Relaxed structures: Sn2Ge2SSe7

One point defect at a time was put into Sn2Ge2SSe7: Se-on-Sn antisite (next to 1 S and 5 Se); H interstitial. The perfect cell has 24 atoms. Its lattice was held, and the atoms relaxed.

Sn2Ge2SSe7 (Pm), relaxed in r2SCAN+D3(BJ):
{"group": "Pm", "cell": {"a": 6.402, "b": 3.694, "c": 12.266, "beta": 90.5}, "sites": [["Ge", "1b", 0.4997, 0.5, 0.4974], ["Ge", "1b", 0.5026, 0.5, 0.0015], ["S", "1a", 0.6507, 0, 0.3854], ["Se", "1a", 0.3427, 0, 0.619], ["Se", "1a", 0.351, 0, 0.1247], ["Se", "1a", 0.6559, 0, 0.8786], ["Se", "1b", 0.1779, 0.5, 0.3686], ["Se", "1b", 0.1802, 0.5, 0.875], ["Se", "1b", 0.8192, 0.5, 0.6229], ["Se", "1b", 0.823, 0.5, 0.1294], ["Sn", "1a", 0.0024, 0, 0.0026], ["Sn", "1a", 0.9947, 0, 0.4949]]}

A neutral Se-on-Sn antisite (next to 1 S and 5 Se) in Sn2Ge2SSe7 (Pm), 24-atom cell, relaxed in r2SCAN+D3(BJ):
24
Lattice="-6.4021 3.6942 0.0284 6.4021 3.6942 -0.0284 0.0531 3.6942 -12.2655" pbc="T T T"
Ge 3.245 7.383 -12.262
Sn 0.044 5.541 -12.236
Ge -3.157 7.394 -12.233
Sn 0.043 9.236 -12.235
Se 2.272 5.541 -10.745
Se -1.111 7.386 -10.676
Se 5.291 7.391 -10.705
Se 2.265 9.236 -10.743
Se 1.197 3.722 -7.729
Se 1.197 7.361 -7.729
S -2.206 5.541 -7.534
S 4.226 5.541 -7.547
Ge -3.139 3.731 -6.181
Ge -3.139 7.351 -6.181
Sn 0.016 9.236 -6.191
Se 0.067 5.541 -6.142
Se -4.166 5.541 -4.664
Se 2.212 5.541 -4.703
Se -1.119 3.708 -4.617
Se -1.119 7.374 -4.617
Se -2.227 1.847 -1.485
Se -5.266 3.695 -1.511
Se 1.137 3.693 -1.54
Se -2.22 5.541 -1.482

A neutral Se-on-Sn antisite (next to 1 S and 5 Se) in Sn2Ge2SSe7 (Pm), 24-atom cell, relaxed in rVV10:
24
Lattice="-6.5946 3.8176 0.0309 6.5946 3.8176 -0.0309 0.0614 3.8176 -11.8339" pbc="T T T"
Sn 0.047 5.726 -11.794
Ge -3.254 7.645 -11.806
Ge 3.341 7.626 -11.837
Sn 0.044 9.544 -11.791
Se 2.345 5.726 -10.277
Se 2.324 9.544 -10.27
Se -1.139 7.629 -10.198
Se 5.455 7.642 -10.229
Se 1.226 3.847 -7.566
Se 1.226 7.605 -7.566
S -2.252 5.726 -7.35
S 4.374 5.726 -7.362
Ge -3.215 3.873 -5.974
Ge -3.215 7.58 -5.974
Sn 0.016 9.544 -5.981
Se 0.099 5.726 -5.916
Se 2.273 5.726 -4.45
Se -1.132 3.835 -4.358
Se -4.294 5.726 -4.42
Se -1.132 7.618 -4.358
Se 1.148 3.815 -1.576
Se -2.293 1.909 -1.526
Se -5.446 3.82 -1.546
Se -2.28 5.726 -1.516

A neutral H interstitial in Sn2Ge2SSe7 (Pm), 24-atom cell, relaxed in r2SCAN+D3(BJ):
25
Lattice="-6.4021 3.6942 0.0284 6.4021 3.6942 -0.0284 0.0531 3.6942 -12.2655" pbc="T T T"
Ge -3.086 7.461 -12.248
Sn 0.114 9.312 -12.233
Se 2.326 5.614 -10.772
Se 2.337 9.298 -10.752
Se -1.038 7.465 -10.686
Se 5.399 7.506 -10.733
S 4.386 5.968 -7.875
H 3.601 4.87 -7.787
Se 1.149 7.385 -7.757
Se 1.263 3.666 -7.687
S -2.248 5.604 -7.443
Sn 0.019 5.506 -6.183
Ge 3.227 7.377 -6.196
Sn -0.026 9.192 -6.182
Ge -3.308 7.057 -5.807
Se 2.284 5.487 -4.697
Se -1.132 3.66 -4.615
Se -1.147 7.362 -4.582
Se -4.29 5.342 -4.464
Se 1.196 3.781 -1.566
Se -2.151 1.933 -1.509
Se -5.209 3.743 -1.532
Se -2.141 5.62 -1.493
Sn 0.064 1.931 -0.019
Ge 3.27 3.781 -0.017

A neutral H interstitial in Sn2Ge2SSe7 (Pm), 24-atom cell, relaxed in rVV10:
25
Lattice="-6.5946 3.8176 0.0309 6.5946 3.8176 -0.0309 0.0614 3.8176 -11.8339" pbc="T T T"
Ge -3.171 7.706 -11.817
Sn 0.121 9.617 -11.758
Se 2.393 5.804 -10.321
Se -0.992 3.98 -10.239
Se -4.176 5.777 -10.249
Se -1.065 7.699 -10.206
S 4.517 6.136 -7.699
Se 1.154 7.633 -7.595
Se 1.301 3.791 -7.517
H 3.758 5.02 -7.509
S -2.299 5.785 -7.253
Sn 0.016 5.695 -5.976
Ge 3.325 7.627 -5.978
Sn -0.03 9.507 -5.976
Ge -3.412 7.291 -5.575
Se -1.145 3.795 -4.366
Se 2.336 5.669 -4.445
Se -1.182 7.623 -4.339
Se -4.43 5.537 -4.202
Se -5.385 3.836 -1.561
Se 1.216 3.921 -1.61
Se -2.212 1.998 -1.549
Se -2.181 5.803 -1.518
Sn 0.073 1.999 -0.047
Ge 3.371 3.911 -0.025
